ScAl5N6 (P-4m2)

The starting structure is that of AlN (F-43m), with 1/6 of the Al replaced by Sc in one ordered arrangement.

r2SCAN: meta-GGA DFT (VASP), gave the structure
HSE06: hybrid DFT (VASP), at the r2SCAN geometry

Computing times, on virtual CPUs of a shared Intel Xeon server
Method | k-points | One run
r2SCAN (VASP) | 8×8×2 | 2.2 min on 1 CPU
SCAN (VASP) | 8×8×2 | 4.8 min on 1 CPU
TASK (VASP) | 8×8×2 | 4.7 min on 1 CPU
r2SCAN50 (VASP) | 5×5×1 | 15 min on 1 CPU
HSE06 (VASP) | 5×5×1 | 9.8 min on 1 CPU
One run is the wall time to compute the 12-atom cell from scratch, at fixed geometry with those k-points, plus any analysis of its bands, orbitals and charges, which differs between methods.

For the thermal conductivity, force constants were fitted to randomly displaced supercells, with k-meshes of their own, for the phonons' Boltzmann equation with three-phonon, four-phonon and isotope scattering. The crystal is perfect, ordered and at its 0 K volume, and conduction and scattering by electrons are left out. With r2SCAN or PBEsol, half of about 90 measured crystals came within a fifth and nine in ten within a factor of 2, not counting the softest and most anharmonic, for which no value is given. Where no program gave Born charges under r2SCAN, PBEsol's were used, which in eleven tests changed a value by up to 4%. A random alloy can conduct several times less than an ordered one, and tens of times less if its masses differ widely. A learned potential lacks long-range dipole forces, and is typically 10 to 25% from DFT.

{"space_group": "P-4m2 (No. 115)", "abc_angstrom": [3.143, 3.143, 13.411], "angles": [90, 90, 90], "sites": [["N", "2g", 0, 0.5, 0.1001], ["N", "2g", 0.5, 0, 0.2606], ["N", "2g", 0, 0.5, 0.4202], ["Al", "2e", 0, 0, 0.1804], ["Al", "2f", 0.5, 0.5, 0.3404], ["Al", "1d", 0, 0, 0.5], ["Sc", "1b", 0.5, 0.5, 0]]}

At 0 K, r2SCAN finds no imaginary vibration at the zone centre.

Property | Method and value
Band gap (eV) | r2SCAN gives 3.11, HSE06 gives 3.84
Formation energy (eV/atom) | r2SCAN gives −1.651
Volume per atom (Å³) | r2SCAN gives 11.04
Mean lattice thermal conductivity at 300 K (W/(m K)) | r2SCAN gives 108.1

In r2SCAN the gap is indirect; the valence edge is mainly N p. r2SCAN50 typically makes a semiconductor's gap 2.2 eV too wide. The hybrid r2SCAN50 in the program VASP disagrees on the band gap, giving 6.79 eV.